Relaxed structures: In4BiSb3

Hydrostatic pressure was applied to In4BiSb3. The atoms and the lattice relaxed at each pressure.

In4BiSb3 (I4mm), relaxed in r2SCAN (our DFT code):
{"group": "I4mm", "cell": {"a": 6.804, "c": 10.531}, "sites": [["Bi", "2a", 0, 0, 0.0713], ["In", "8c", 0.2495, 0.2495, 0.2511], ["Sb", "2a", 0, 0, 0.5842], ["Sb", "4b", 0, 0.5, 0.4201]]}

In4BiSb3 (I4mm), relaxed in vdW-DF-cx (VASP) (doubtful: it relaxed to a cell whose proportions differ from the given one's by over 8%):
{"group": "I4mm", "cell": {"a": 6.868, "c": 9.548}, "sites": [["Bi", "2a", 0, 0, 0.0501], ["In", "8c", 0.25, 0.25, 0.251], ["Sb", "2a", 0, 0, 0.5601], ["Sb", "4b", 0, 0.5, 0.4428]]}

In4BiSb3 (I4mm), relaxed in r2SCAN-L (VASP):
{"group": "I4mm", "cell": {"a": 6.887, "c": 10.219}, "sites": [["Bi", "2a", 0, 0, 0.0666], ["In", "8c", 0.2496, 0.2496, 0.2511], ["Sb", "2a", 0, 0, 0.5804], ["Sb", "4b", 0, 0.5, 0.4242]]}

In4BiSb3 (I4mm), relaxed in LDA (SIESTA) (doubtful: it relaxed to a cell whose proportions differ from the given one's by over 8%):
{"group": "I4mm", "cell": {"a": 6.796, "c": 9.625}, "sites": [["Bi", "2a", 0, 0, 0.0549], ["In", "8c", 0.25, 0.25, 0.2511], ["Sb", "2a", 0, 0, 0.5654], ["Sb", "4b", 0, 0.5, 0.4377]]}

In4BiSb3 (I4mm), at 0.5 GPa, relaxed in r2SCAN (our DFT code):
{"group": "I4mm", "cell": {"a": 6.804, "c": 10.321}, "sites": [["Bi", "2a", 0, 0, 0.0685], ["In", "8c", 0.2496, 0.2496, 0.2511], ["Sb", "2a", 0, 0, 0.5811], ["Sb", "4b", 0, 0.5, 0.423]]}

In4BiSb3 (I4mm), at 0.5 GPa, relaxed in PBEsol (our DFT code) (doubtful: it relaxed to a cell whose proportions differ from the given one's by over 8%):
{"group": "I4mm", "cell": {"a": 6.804, "c": 9.556}, "sites": [["Bi", "2a", 0, 0, 0.0517], ["In", "8c", 0.2499, 0.2499, 0.7512], ["Sb", "2a", 0, 0, 0.5623], ["Sb", "4b", 0, 0.5, 0.4407]]}

In4BiSb3 (I4mm), at 0.5 GPa, relaxed in r2SCAN-L (VASP):
{"group": "I4mm", "cell": {"a": 6.878, "c": 10.082}, "sites": [["Bi", "2a", 0, 0, 0.0643], ["In", "8c", 0.2493, 0.2493, 0.2512], ["Sb", "2a", 0, 0, 0.5783], ["Sb", "4b", 0, 0.5, 0.4263]]}

In4BiSb3 (I4mm), at 0.5 GPa, relaxed in HSE06 (our DFT code):
{"group": "I4mm", "cell": {"a": 6.809, "c": 10.003}, "sites": [["Bi", "2a", 0, 0, 0.0626], ["In", "8c", 0.2499, 0.2499, 0.251], ["Sb", "2a", 0, 0, 0.5741], ["Sb", "4b", 0, 0.5, 0.4295]]}

In4BiSb3 (I4mm), at 1 GPa, relaxed in r2SCAN (our DFT code):
{"group": "I4mm", "cell": {"a": 6.8, "c": 10.159}, "sites": [["Bi", "2a", 0, 0, 0.0662], ["In", "8c", 0.2496, 0.2496, 0.2511], ["Sb", "2a", 0, 0, 0.5786], ["Sb", "4b", 0, 0.5, 0.4254]]}

In4BiSb3 (I4mm), at 1 GPa, relaxed in PBEsol (our DFT code):
{"group": "I4mm", "cell": {"a": 6.794, "c": 9.471}, "sites": [["Bi", "2a", 0, 0, 0.0502], ["In", "8c", 0.2499, 0.2499, 0.7512], ["Sb", "2a", 0, 0, 0.5606], ["Sb", "4b", 0, 0.5, 0.4423]]}

In4BiSb3 (I4mm), at 1 GPa, relaxed in r2SCAN-L (VASP):
{"group": "I4mm", "cell": {"a": 6.864, "c": 9.952}, "sites": [["Bi", "2a", 0, 0, 0.0624], ["In", "8c", 0.2494, 0.2494, 0.2512], ["Sb", "2a", 0, 0, 0.576], ["Sb", "4b", 0, 0.5, 0.4285]]}

In4BiSb3 (I4mm), at 1 GPa, relaxed in HSE06 (our DFT code):
{"group": "I4mm", "cell": {"a": 6.815, "c": 9.828}, "sites": [["Bi", "2a", 0, 0, 0.06], ["In", "8c", 0.2499, 0.2499, 0.2511], ["Sb", "2a", 0, 0, 0.5713], ["Sb", "4b", 0, 0.5, 0.4322]]}

In4BiSb3 (I4mm), at 1.5 GPa, relaxed in r2SCAN (our DFT code):
{"group": "I4mm", "cell": {"a": 6.793, "c": 10.027}, "sites": [["Bi", "2a", 0, 0, 0.0644], ["In", "8c", 0.2496, 0.2496, 0.2511], ["Sb", "2a", 0, 0, 0.5765], ["Sb", "4b", 0, 0.5, 0.4274]]}

In4BiSb3 (I4mm), at 1.5 GPa, relaxed in PBEsol (our DFT code):
{"group": "I4mm", "cell": {"a": 6.783, "c": 9.401}, "sites": [["Bi", "2a", 0, 0, 0.0489], ["In", "8c", 0.25, 0.25, 0.7511], ["Sb", "2a", 0, 0, 0.5591], ["Sb", "4b", 0, 0.5, 0.4437]]}

In4BiSb3 (I4mm), at 1.5 GPa, relaxed in r2SCAN-L (VASP):
{"group": "I4mm", "cell": {"a": 6.85, "c": 9.853}, "sites": [["Bi", "2a", 0, 0, 0.0609], ["In", "8c", 0.2494, 0.2494, 0.2512], ["Sb", "2a", 0, 0, 0.5742], ["Sb", "4b", 0, 0.5, 0.4301]]}

In4BiSb3 (I4mm), at 1.5 GPa, relaxed in HSE06 (our DFT code):
{"group": "I4mm", "cell": {"a": 6.808, "c": 9.722}, "sites": [["Bi", "2a", 0, 0, 0.0584], ["In", "8c", 0.2499, 0.2499, 0.2511], ["Sb", "2a", 0, 0, 0.5694], ["Sb", "4b", 0, 0.5, 0.434]]}

In4BiSb3 (I4mm), at 2 GPa, relaxed in r2SCAN (our DFT code):
{"group": "I4mm", "cell": {"a": 6.784, "c": 9.921}, "sites": [["Bi", "2a", 0, 0, 0.0628], ["In", "8c", 0.2497, 0.2497, 0.2511], ["Sb", "2a", 0, 0, 0.5748], ["Sb", "4b", 0, 0.5, 0.429]]}

In4BiSb3 (I4mm), at 2 GPa, relaxed in PBEsol (our DFT code):
{"group": "I4mm", "cell": {"a": 6.772, "c": 9.335}, "sites": [["Bi", "2a", 0, 0, 0.0477], ["In", "8c", 0.25, 0.25, 0.7511], ["Sb", "2a", 0, 0, 0.5578], ["Sb", "4b", 0, 0.5, 0.445]]}

In4BiSb3 (I4mm), at 2 GPa, relaxed in vdW-DF-cx (VASP):
{"group": "I4mm", "cell": {"a": 6.818, "c": 9.274}, "sites": [["Bi", "2a", 0, 0, 0.0452], ["In", "8c", 0.2499, 0.2499, 0.251], ["Sb", "2a", 0, 0, 0.5546], ["Sb", "4b", 0, 0.5, 0.4481]]}

In4BiSb3 (I4mm), at 2 GPa, relaxed in r2SCAN-L (VASP):
{"group": "I4mm", "cell": {"a": 6.837, "c": 9.766}, "sites": [["Bi", "2a", 0, 0, 0.0595], ["In", "8c", 0.2495, 0.2495, 0.2512], ["Sb", "2a", 0, 0, 0.5727], ["Sb", "4b", 0, 0.5, 0.4316]]}

In4BiSb3 (I4mm), at 2 GPa, relaxed in HSE06 (our DFT code):
{"group": "I4mm", "cell": {"a": 6.797, "c": 9.641}, "sites": [["Bi", "2a", 0, 0, 0.0572], ["In", "8c", 0.2499, 0.2499, 0.2511], ["Sb", "2a", 0, 0, 0.568], ["Sb", "4b", 0, 0.5, 0.4353]]}

In4BiSb3 (I4mm), at 2 GPa, relaxed in LDA (SIESTA):
{"group": "I4mm", "cell": {"a": 6.754, "c": 9.347}, "sites": [["Bi", "2a", 0, 0, 0.0502], ["In", "8c", 0.25, 0.25, 0.7511], ["Sb", "2a", 0, 0, 0.5599], ["Sb", "4b", 0, 0.5, 0.4428]]}
